Relaxed structures: Cu2HgSiS4

In Cu2HgSiS4, one Cu atom in 8 was replaced by Ge or As. All runs used one cell of 32 atoms, in which the atoms and the lattice relaxed.

Ge substituting for Cu in Cu2HgSiS4 (Pmn21), 1 in 8, relaxed in r2SCAN:
32
Lattice="0.1189 6.5548 6.2466 0.0084 -6.5861 6.2787 7.7963 0.0492 6.3386" pbc="T T T"
S 0.04 1.849 2.076
Cu 2.054 1.24 3.025
Hg 0.02 -2.318 3.057
S 3.816 -1.854 5.344
S 1.995 1.516 5.314
Ge 1.727 -0.875 6.202
Si 0.138 2.129 6.201
Cu 5.743 -1.161 6.375
Hg 4.195 2.48 6.437
S 0.15 1.826 8.337
S 2.27 5.553 8.587
S 2.292 -1.078 8.698
S 5.667 -1.004 8.656
S 4.029 -4.158 8.935
S 4.011 2.413 8.987
Cu 2.092 1.151 9.372
Si 3.966 4.536 9.434
Si 4.023 -2.102 9.493
Cu 5.937 1.159 9.477
S 3.957 -1.774 11.615
S 1.74 0.91 11.631
S 6.389 0.964 11.72
S 6.024 -5.638 11.769
S 7.576 -2.588 11.945
S 7.791 4.272 12.057
Si 7.735 -4.621 12.541
Hg 4.018 1.991 12.533
Cu 1.925 -1.201 12.552
Cu 5.907 -1.128 12.651
S 5.701 -1.032 14.924
Hg 7.841 -2.309 15.744
Cu 6.005 1.14 15.719

Ge substituting for Cu in Cu2HgSiS4 (Pmn21), 1 in 8, relaxed in PBEsol:
32
Lattice="0.1034 6.4486 6.1873 0.0575 -6.5534 6.2958 7.6933 -0.0256 6.3386" pbc="T T T"
S 0.046 1.81 2.078
Cu 2.033 1.165 2.962
S 1.932 1.429 5.206
S 3.696 -1.849 5.353
Si 0.122 2.078 6.163
Ge 1.558 -0.832 6.35
Cu 5.619 -1.194 6.363
Hg 4.1 2.32 6.401
S 0.211 1.684 8.291
S 2.239 5.427 8.48
S 5.615 -1.057 8.629
S 2.269 -1.181 8.772
S 4.039 -4.252 8.888
S 3.981 2.272 8.926
Hg 7.722 -2.371 9.335
Cu 2.113 1.035 9.363
Si 3.906 4.404 9.367
Si 4.017 -2.189 9.503
Cu 5.865 1.057 9.477
S 3.976 -1.91 11.636
S 1.865 0.86 11.624
S 6.024 -5.684 11.743
S 6.183 0.893 11.717
S 7.554 -2.627 11.906
S 7.67 4.157 12.049
Cu 1.972 -1.254 12.495
Hg 3.989 2.127 12.49
Si 7.72 -4.662 12.562
Cu 5.906 -1.202 12.617
S 5.697 -1.137 14.877
Cu 5.978 0.997 15.668
Hg 7.736 -2.423 15.78

As substituting for Cu in Cu2HgSiS4 (Pmn21), 1 in 8, relaxed in r2SCAN (doubtful: the cells may differ in a second way, such as a distortion that only some of them made, so their differences needn't come from the stated change):
32
Lattice="0.1144 6.4517 6.3739 -0.0109 -6.5824 6.5095 7.5957 0.0085 6.5057" pbc="T T T"
Hg 0.043 -2.25 3.04
Cu 1.914 1.218 3.164
S 3.938 -1.305 5.014
S 1.625 1.094 5.448
S 0.082 -2.51 5.767
Hg 3.658 2.162 6.496
As 2.261 -1.835 6.584
Cu 5.603 -1.112 6.616
S 0.118 1.795 8.543
S 7.585 1.851 8.604
S 2.218 5.488 8.64
S 5.437 -1.071 8.926
S 3.848 2.334 9.08
S 2.115 -1.201 9.253
S 3.894 -4.293 9.351
Si 3.95 4.461 9.399
Cu 1.997 1.059 9.71
Cu 5.691 1.109 9.771
Si 3.856 -2.238 9.895
S 3.984 -2.018 12.018
S 1.757 0.813 11.99
S 5.824 1.091 12.098
S 5.872 -5.527 12.155
S 7.608 4.161 12.396
Cu 1.977 -1.297 12.891
Cu 5.905 -1.112 12.858
Si 7.586 2.057 12.89
Si 7.598 -4.6 12.957
Hg 3.722 2.387 13.046
S 5.684 -1.131 15.14
Cu 5.909 0.951 16.196
Hg 7.52 -2.473 16.371

As substituting for Cu in Cu2HgSiS4 (Pmn21), 1 in 8, relaxed in PBEsol (doubtful: the cells may differ in a second way, such as a distortion that only some of them made, so their differences needn't come from the stated change):
32
Lattice="0.1062 6.3894 6.3059 -0.02 -6.5216 6.4431 7.5307 0.0079 6.4281" pbc="T T T"
Hg 0.055 -2.256 3.052
Cu 1.898 1.187 3.141
S 3.897 -1.222 4.956
S 1.631 1.053 5.397
S 0.042 -2.448 5.706
Hg 3.653 2.152 6.413
As 2.235 -1.77 6.54
Cu 5.531 -1.14 6.538
S 0.101 1.759 8.481
S 7.522 1.818 8.532
S 2.17 5.438 8.541
S 5.409 -1.064 8.816
S 3.809 2.269 8.976
S 2.077 -1.181 9.137
S 3.85 -4.295 9.233
Si 3.909 4.402 9.293
Cu 1.97 1.052 9.602
Cu 5.644 1.084 9.65
Si 3.822 -2.234 9.773
S 3.921 -1.994 11.903
S 1.759 0.814 11.856
S 5.747 1.077 11.946
S 5.81 -5.506 12.019
S 7.538 4.142 12.246
Cu 1.932 -1.275 12.747
Cu 5.823 -1.082 12.715
Si 7.518 2.033 12.743
Si 7.528 -4.542 12.812
Hg 3.688 2.396 12.899
S 5.633 -1.11 14.968
Cu 5.841 0.928 16.028
Hg 7.437 -2.462 16.18

As substituting for Cu in Cu2HgSiS4 (Pmn21), 1 in 8, relaxed in r2SCAN+rVV10 (doubtful: the cells may differ in a second way, such as a distortion that only some of them made, so their differences needn't come from the stated change):
32
Lattice="0.1035 6.3958 6.3519 -0.0114 -6.5382 6.5 7.5541 -0.0038 6.4833" pbc="T T T"
Hg 0.037 -2.234 3.064
Cu 1.901 1.2 3.148
S 3.913 -1.281 4.982
S 1.603 1.069 5.419
S 0.101 -2.466 5.762
Si 0.013 -4.565 6.44
Hg 3.633 2.116 6.474
As 2.277 -1.793 6.593
Cu 5.542 -1.125 6.604
S 0.116 1.767 8.519
S 7.543 1.819 8.572
S 2.185 5.432 8.6
S 5.397 -1.078 8.899
S 3.819 2.287 9.044
S 2.073 -1.22 9.242
S 3.878 -4.293 9.322
Si 3.915 4.41 9.354
Cu 1.982 1.034 9.686
Cu 5.661 1.089 9.742
Si 3.822 -2.244 9.872
S 3.959 -2.026 11.99
S 1.759 0.805 11.958
S 5.849 -5.498 12.12
S 5.774 1.07 12.054
S 7.551 4.123 12.364
Cu 5.878 -1.116 12.812
Cu 1.959 -1.302 12.85
Si 7.535 2.022 12.851
Hg 3.706 2.369 13.014
S 5.645 -1.141 15.082
Cu 5.882 0.919 16.158
Hg 7.43 -2.484 16.35
